Relaxed structures: Cd4ZnSeTe4

In Cd4ZnSeTe4, every Cd atom was replaced by Mg, Hg or Pb. Each began in the structure of Cd4ZnSeTe4, and the atoms and the lattice relaxed within its symmetry.

Cd4ZnSeTe4 (R3m), relaxed in PBEsol (VASP):
{"group": "R3m", "cell": {"a": 4.473, "c": 54.914}, "sites": [["Cd", "3a", 0, 0, 0.0023], ["Cd", "3a", 0, 0, 0.3975], ["Cd", "3a", 0, 0, 0.5989], ["Cd", "3a", 0, 0, 0.8004], ["Se", "3a", 0, 0, 0.3495], ["Te", "3a", 0, 0, 0.1525], ["Te", "3a", 0, 0, 0.5478], ["Te", "3a", 0, 0, 0.7496], ["Te", "3a", 0, 0, 0.9511], ["Zn", "3a", 0, 0, 0.2004]]}

Mg4ZnSeTe4 (R3m), relaxed in PBEsol (VASP):
{"group": "R3m", "cell": {"a": 4.421, "c": 54.499}, "sites": [["Mg", "3a", 0, 0, 0.2001], ["Mg", "3a", 0, 0, 0.4002], ["Mg", "3a", 0, 0, 0.6035], ["Mg", "3a", 0, 0, 0.9969], ["Se", "3a", 0, 0, 0.6507], ["Te", "3a", 0, 0, 0.048], ["Te", "3a", 0, 0, 0.2512], ["Te", "3a", 0, 0, 0.4515], ["Te", "3a", 0, 0, 0.8481], ["Zn", "3a", 0, 0, 0.7998]]}

Hg4ZnSeTe4 (R3m), relaxed in r2SCAN (VASP):
{"group": "R3m", "cell": {"a": 4.532, "c": 55.565}, "sites": [["Hg", "3a", 0, 0, 0.002], ["Hg", "3a", 0, 0, 0.3979], ["Hg", "3a", 0, 0, 0.5985], ["Hg", "3a", 0, 0, 0.8005], ["Se", "3a", 0, 0, 0.3498], ["Te", "3a", 0, 0, 0.1527], ["Te", "3a", 0, 0, 0.5475], ["Te", "3a", 0, 0, 0.7499], ["Te", "3a", 0, 0, 0.9508], ["Zn", "3a", 0, 0, 0.2003]]}

Pb4ZnSeTe4 (R3m), unstable to distortion according to a learned potential, relaxed in r2SCAN (VASP):
{"group": "R3m", "cell": {"a": 4.38, "c": 73.172}, "sites": [["Pb", "3a", 0, 0, 0.0015], ["Pb", "3a", 0, 0, 0.1955], ["Pb", "3a", 0, 0, 0.4069], ["Pb", "3a", 0, 0, 0.6019], ["Se", "3a", 0, 0, 0.6493], ["Te", "3a", 0, 0, 0.0507], ["Te", "3a", 0, 0, 0.2457], ["Te", "3a", 0, 0, 0.4579], ["Te", "3a", 0, 0, 0.8395], ["Zn", "3a", 0, 0, 0.801]]}

Pb4ZnSeTe4 (R3m), unstable to distortion according to a learned potential, relaxed in PBEsol (VASP):
{"group": "R3m", "cell": {"a": 4.356, "c": 70.793}, "sites": [["Pb", "3a", 0, 0, 0.3975], ["Pb", "3a", 0, 0, 0.5929], ["Pb", "3a", 0, 0, 0.8036], ["Pb", "3a", 0, 0, 0.9984], ["Se", "3a", 0, 0, 0.3512], ["Te", "3a", 0, 0, 0.1603], ["Te", "3a", 0, 0, 0.5427], ["Te", "3a", 0, 0, 0.7545], ["Te", "3a", 0, 0, 0.9499], ["Zn", "3a", 0, 0, 0.1989]]}

Hg4ZnSeTe4 (R3m), held on the lattice of Cd4ZnSeTe4, relaxed in r2SCAN (VASP):
{"group": "R3m", "cell": {"a": 4.512, "c": 55.449}, "sites": [["Hg", "3a", 0, 0, 0.1995], ["Hg", "3a", 0, 0, 0.4015], ["Hg", "3a", 0, 0, 0.6022], ["Hg", "3a", 0, 0, 0.998], ["Se", "3a", 0, 0, 0.6502], ["Te", "3a", 0, 0, 0.0491], ["Te", "3a", 0, 0, 0.2501], ["Te", "3a", 0, 0, 0.4525], ["Te", "3a", 0, 0, 0.8472], ["Zn", "3a", 0, 0, 0.7996]]}

Hg4ZnSeTe4 (R3m), held on the lattice of Cd4ZnSeTe4, relaxed in PBEsol (VASP):
{"group": "R3m", "cell": {"a": 4.473, "c": 54.914}, "sites": [["Hg", "3a", 0, 0, 0.002], ["Hg", "3a", 0, 0, 0.3978], ["Hg", "3a", 0, 0, 0.5985], ["Hg", "3a", 0, 0, 0.8005], ["Se", "3a", 0, 0, 0.3497], ["Te", "3a", 0, 0, 0.1528], ["Te", "3a", 0, 0, 0.5475], ["Te", "3a", 0, 0, 0.7499], ["Te", "3a", 0, 0, 0.9508], ["Zn", "3a", 0, 0, 0.2005]]}
